Computed properties of Sn6Te5Se (Amm2)

Sn6Te5Se was modelled from Sn6S5Se (Amm2; itself made from SnS by substitution) by replacing S by Te.

rev-vdW-DF2: plane-wave DFT (VASP), gave the structure
LDA+SOC: plane-wave DFT (GPAW), at the rev-vdW-DF2 geometry

Computing times, on virtual CPUs of a shared server
Method | k-points | One run
rev-vdW-DF2 (VASP) | 2×7×7 | not given
LDA+SOC (GPAW) | 2×7×7 | 3.2 min on 8 CPUs
SCAN (VASP) | 2×7×7 | not given
One run is the wall time to compute the 12-atom cell from scratch, at fixed geometry with those k-points, plus any analysis of its bands, orbitals and charges, which differs between methods.

A machine-learned potential finds that this structure, once disturbed, distorts and gains at least 6 meV per atom. The density of states is a broadened average over interpolated bands, and can be 20% or more from the value at the Fermi level itself.

The crystal is orthorhombic (Amm2). Its primitive cell in extended XYZ format, in Å:
12
Lattice="0 13.5511 0 -2.2325 0 6.1502 2.2325 0 6.1502" pbc="T T T"
Te 0 6.776 4.468
Te 0 4.441 7.769
Te 0 2.247 4.522
Te 0 11.304 4.522
Te 0 9.11 7.769
Se 0 0 7.957
Sn 0 6.776 1.528
Sn 0 4.51 10.712
Sn 0 2.095 1.572
Sn 0 0 10.698
Sn 0 11.456 1.572
Sn 0 9.041 10.712

Method | Band gap (eV) | Formation energy (eV/atom) | Volume per atom (Å³) | Density of states within 0.4 eV of E_F (states/eV per atom)
rev-vdW-DF2 | 0.03 | −0.304 | 31.01 | n/a
LDA+SOC | 0.00 | n/a | n/a | 0.14